Relaxed structures: Ba6S5Te

In Ba6S5Te, every Ba atom was replaced by Ca, Sr or Pb. Each began in the structure of Ba6S5Te, and the atoms and the lattice relaxed within its symmetry.

Ba6S5Te (C2/m), relaxed in AM05 (VASP):
{"group": "C2/m", "cell": {"a": 7.931, "b": 13.729, "c": 7.919, "beta": 109.55}, "sites": [["Ba", "4i", 0.2388, 0.5, 0.2604], ["Ba", "8j", 0.2396, 0.3254, 0.7447], ["S", "2d", 0, 0.5, 0.5], ["S", "4g", 0, 0.333, 0], ["S", "4h", 0, 0.1645, 0.5], ["Te", "2a", 0, 0, 0]]}

Ba6S5Te (C2/m), relaxed in r2SCAN+rVV10 (our DFT code):
{"group": "C2/m", "cell": {"a": 7.966, "b": 13.791, "c": 7.956, "beta": 109.55}, "sites": [["Ba", "4i", 0.2386, 0.5, 0.2599], ["Ba", "8j", 0.2397, 0.3255, 0.7443], ["S", "2d", 0, 0.5, 0.5], ["S", "4g", 0, 0.333, 0], ["S", "4h", 0, 0.1641, 0.5], ["Te", "2a", 0, 0, 0]]}

Ba6S5Te (C2/m), relaxed in B1WC (VASP):
{"group": "C2/m", "cell": {"a": 7.891, "b": 13.659, "c": 7.88, "beta": 109.55}, "sites": [["Ba", "4i", 0.2386, 0.5, 0.2601], ["Ba", "8j", 0.2395, 0.3254, 0.7443], ["S", "2d", 0, 0.5, 0.5], ["S", "4g", 0, 0.3329, 0], ["S", "4h", 0, 0.164, 0.5], ["Te", "2a", 0, 0, 0]]}

Ba6S5Te (C2/m), relaxed in rev-vdW-DF2 (CP2K):
{"group": "C2/m", "cell": {"a": 8.022, "b": 13.888, "c": 8.012, "beta": 109.55}, "sites": [["Ba", "4i", 0.239, 0.5, 0.2597], ["Ba", "8j", 0.24, 0.3257, 0.7445], ["S", "2d", 0, 0.5, 0.5], ["S", "4g", 0, 0.333, 0], ["S", "4h", 0, 0.1639, 0.5], ["Te", "2a", 0, 0, 0]]}

Ca6S5Te (C2/m), relaxed in PBEsol (our DFT code):
{"group": "C2/m", "cell": {"a": 7.05, "b": 12.202, "c": 7.038, "beta": 109.55}, "sites": [["Ca", "4i", 0.2363, 0.5, 0.2596], ["Ca", "8j", 0.2385, 0.3244, 0.7433], ["S", "2d", 0, 0.5, 0.5], ["S", "4g", 0, 0.3334, 0], ["S", "4h", 0, 0.1643, 0.5], ["Te", "2a", 0, 0, 0]]}

Ca6S5Te (C2/m), relaxed in r2SCAN (our DFT code):
{"group": "C2/m", "cell": {"a": 7.132, "b": 12.347, "c": 7.12, "beta": 109.54}, "sites": [["Ca", "4i", 0.2366, 0.5, 0.2598], ["Ca", "8j", 0.2387, 0.3245, 0.7437], ["S", "2d", 0, 0.5, 0.5], ["S", "4g", 0, 0.3335, 0], ["S", "4h", 0, 0.165, 0.5], ["Te", "2a", 0, 0, 0]]}

Ca6S5Te (C2/m), relaxed in r2SCAN+rVV10 (our DFT code):
{"group": "C2/m", "cell": {"a": 7.103, "b": 12.294, "c": 7.091, "beta": 109.55}, "sites": [["Ca", "4i", 0.2366, 0.5, 0.2596], ["Ca", "8j", 0.2387, 0.3245, 0.7435], ["S", "2d", 0, 0.5, 0.5], ["S", "4g", 0, 0.3335, 0], ["S", "4h", 0, 0.1647, 0.5], ["Te", "2a", 0, 0, 0]]}

Sr6S5Te (C2/m), relaxed in PBEsol (our DFT code):
{"group": "C2/m", "cell": {"a": 7.455, "b": 12.905, "c": 7.444, "beta": 109.55}, "sites": [["S", "2d", 0, 0.5, 0.5], ["S", "4g", 0, 0.3333, 0], ["S", "4h", 0, 0.1643, 0.5], ["Sr", "4i", 0.2377, 0.5, 0.2596], ["Sr", "8j", 0.2393, 0.3251, 0.7439], ["Te", "2a", 0, 0, 0]]}

Sr6S5Te (C2/m), relaxed in r2SCAN (our DFT code):
{"group": "C2/m", "cell": {"a": 7.551, "b": 13.072, "c": 7.539, "beta": 109.54}, "sites": [["S", "2d", 0, 0.5, 0.5], ["S", "4g", 0, 0.3334, 0], ["S", "4h", 0, 0.1649, 0.5], ["Sr", "4i", 0.238, 0.5, 0.2598], ["Sr", "8j", 0.2395, 0.3252, 0.7442], ["Te", "2a", 0, 0, 0]]}

Sr6S5Te (C2/m), relaxed in r2SCAN+rVV10 (our DFT code):
{"group": "C2/m", "cell": {"a": 7.515, "b": 13.009, "c": 7.504, "beta": 109.54}, "sites": [["S", "2d", 0, 0.5, 0.5], ["S", "4g", 0, 0.3333, 0], ["S", "4h", 0, 0.1646, 0.5], ["Sr", "4i", 0.2379, 0.5, 0.2596], ["Sr", "8j", 0.2395, 0.3252, 0.744], ["Te", "2a", 0, 0, 0]]}

Pb6S5Te (C2/m), relaxed in AM05 (VASP):
{"group": "C2/m", "cell": {"a": 7.363, "b": 12.795, "c": 7.37, "beta": 109.68}, "sites": [["Pb", "4i", 0.2394, 0.5, 0.263], ["Pb", "8j", 0.2385, 0.3249, 0.7444], ["S", "2d", 0, 0.5, 0.5], ["S", "4g", 0, 0.3297, 0], ["S", "4h", 0, 0.159, 0.5], ["Te", "2a", 0, 0, 0]]}

Pb6S5Te (C2/m), relaxed in r2SCAN+rVV10 (our DFT code):
{"group": "C2/m", "cell": {"a": 7.384, "b": 12.85, "c": 7.395, "beta": 109.72}, "sites": [["Pb", "4i", 0.2392, 0.5, 0.2631], ["Pb", "8j", 0.2385, 0.3249, 0.7444], ["S", "2d", 0, 0.5, 0.5], ["S", "4g", 0, 0.3292, 0], ["S", "4h", 0, 0.1585, 0.5], ["Te", "2a", 0, 0, 0]]}

Pb6S5Te (C2/m), relaxed in B1WC (VASP):
{"group": "C2/m", "cell": {"a": 7.317, "b": 12.741, "c": 7.332, "beta": 109.75}, "sites": [["Pb", "4i", 0.2393, 0.5, 0.2629], ["Pb", "8j", 0.2384, 0.3249, 0.7442], ["S", "2d", 0, 0.5, 0.5], ["S", "4g", 0, 0.3293, 0], ["S", "4h", 0, 0.1583, 0.5], ["Te", "2a", 0, 0, 0]]}

Pb6S5Te (C2/m), relaxed in rev-vdW-DF2 (CP2K):
{"group": "C2/m", "cell": {"a": 7.524, "b": 13.07, "c": 7.528, "beta": 109.68}, "sites": [["Pb", "4i", 0.239, 0.5, 0.2621], ["Pb", "8j", 0.2391, 0.3251, 0.7441], ["S", "2d", 0, 0.5, 0.5], ["S", "4g", 0, 0.3299, 0], ["S", "4h", 0, 0.1591, 0.5], ["Te", "2a", 0, 0, 0]]}

Sr6S5Te (C2/m), held on the lattice of Ba6S5Te, relaxed in HSE06 (our DFT code):
{"group": "C2/m", "cell": {"a": 7.99, "b": 13.833, "c": 7.979, "beta": 109.55}, "sites": [["S", "2d", 0, 0.5, 0.5], ["S", "4g", 0, 0.3335, 0], ["S", "4h", 0, 0.1692, 0.5], ["Sr", "4i", 0.2366, 0.5, 0.2605], ["Sr", "8j", 0.2392, 0.3246, 0.7462], ["Te", "2a", 0, 0, 0]]}

Sr6S5Te (C2/m), held on the lattice of Ba6S5Te, relaxed in PBEsol (our DFT code):
{"group": "C2/m", "cell": {"a": 7.89, "b": 13.659, "c": 7.88, "beta": 109.56}, "sites": [["S", "2d", 0, 0.5, 0.5], ["S", "4g", 0, 0.3333, 0], ["S", "4h", 0, 0.1682, 0.5], ["Sr", "4i", 0.2372, 0.5, 0.2609], ["Sr", "8j", 0.2392, 0.3247, 0.746], ["Te", "2a", 0, 0, 0]]}

Sr6S5Te (C2/m), held on the lattice of Ba6S5Te, relaxed in r2SCAN (our DFT code):
{"group": "C2/m", "cell": {"a": 8.01, "b": 13.868, "c": 7.999, "beta": 109.55}, "sites": [["S", "2d", 0, 0.5, 0.5], ["S", "4g", 0, 0.3334, 0], ["S", "4h", 0, 0.1689, 0.5], ["Sr", "4i", 0.2369, 0.5, 0.2605], ["Sr", "8j", 0.2394, 0.3247, 0.7461], ["Te", "2a", 0, 0, 0]]}

Sr6S5Te (C2/m), held on the lattice of Ba6S5Te, relaxed in r2SCAN+rVV10 (our DFT code):
{"group": "C2/m", "cell": {"a": 7.966, "b": 13.791, "c": 7.956, "beta": 109.55}, "sites": [["S", "2d", 0, 0.5, 0.5], ["S", "4g", 0, 0.3334, 0], ["S", "4h", 0, 0.1683, 0.5], ["Sr", "4i", 0.2374, 0.5, 0.2606], ["Sr", "8j", 0.2394, 0.3248, 0.746], ["Te", "2a", 0, 0, 0]]}
